Trigonal PdPbCl6 from first principles

The starting structure is a calculated one, made by putting other elements into a structure from the Materials Project or the Crystallography Open Database and relaxing it with the learned potential PET-OMat.

Method
Structure relaxed by r2SCAN+rVV10 in the program VASP. Also run on that structure: the hybrid HSE06 (VASP). Relaxed separately: rev-vdW-DF2 (Quantum ESPRESSO).

Computing times, on virtual CPUs of a shared Intel Xeon server
Method | k-points | One run
r2SCAN+rVV10 (VASP) | 7×7×7 | not given
rev-vdW-DF2 (Quantum ESPRESSO) | 7×7×7 | 2.3 min on 6 CPUs
r2SCAN+rVV10 (VASP, second run) | 7×7×7 | not given
HSE06 (VASP) | 6×6×6 | not given
HSEsol (VASP) | 4×4×4 | not given
PBEsol+DMFT (w2dynamics) | 6×6×6 | not given
One run is the wall time to compute the 8-atom cell from scratch, at fixed geometry with those k-points, plus any analysis of its bands, orbitals and charges, which differs between methods. HSE06 (VASP) takes its exact exchange from every second k-point along each axis. DMFT's k-points and times are for primitive cells, which can have fewer atoms, and one run covers its bands and all the iterations of its loop.

A machine-learned potential finds that this structure, once disturbed, distorts and gains at least 42 meV per atom. Spin-orbit coupling is left out of the properties listed below, though the crystal holds Pb.

Structure
The crystal is trigonal (R-3m). Its primitive cell in fractional coordinates:
a, b, c = 6.157, 6.157, 6.157 Å; α, β, γ = 105.06°, 105.06°, 105.06°
Cl 0.7957 0.4634 0.7957
Cl 0.2043 0.5366 0.2043
Cl 0.7957 0.7957 0.4634
Cl 0.2043 0.2043 0.5366
Cl 0.4634 0.7957 0.7957
Cl 0.5366 0.2043 0.2043
Pd 0.5 0.5 0.5
Pb 0 0 0

Properties
Property | r2SCAN+rVV10 | HSE06 | rev-vdW-DF2
Band gap (eV) | 0.92 | 1.61 | 0.71
Formation energy (eV/atom) | −0.862 | n/a | −0.793
Volume per atom (Å³) | 25.48 | n/a | 26.74
Harmonic-mean electron mass (m_e) | 0.297 | n/a | n/a

In r2SCAN+rVV10 the gap is indirect; the valence edge is mainly Cl p; the conduction edge is mainly Pd d and Cl p. BEEF-vdW in the program VASP disagrees on the volume per atom, giving 30.51 Å³. Local-orbital LDA in the program SIESTA disagrees on the volume per atom, giving 22.14 Å³. Dynamical mean-field theory (PBEsol+DMFT in w2dynamics; U = 5.2 eV and J = 0.7 eV on Pd d; a static U of 4 eV on Cl p) describes the paramagnet at 600 K. Such results depend on U and J, and a gap is typically 0.6 eV off. The paramagnet is an insulator, whose states are 7% Pd d just below the gap and 39% just above. It has a gap of about 1.0 eV and no large unscreened d moment.

Stability
At 0 K, local-orbital LDA in the program SIESTA finds it unstable, with imaginary vibration at the zone centre (down to 82i cm⁻¹).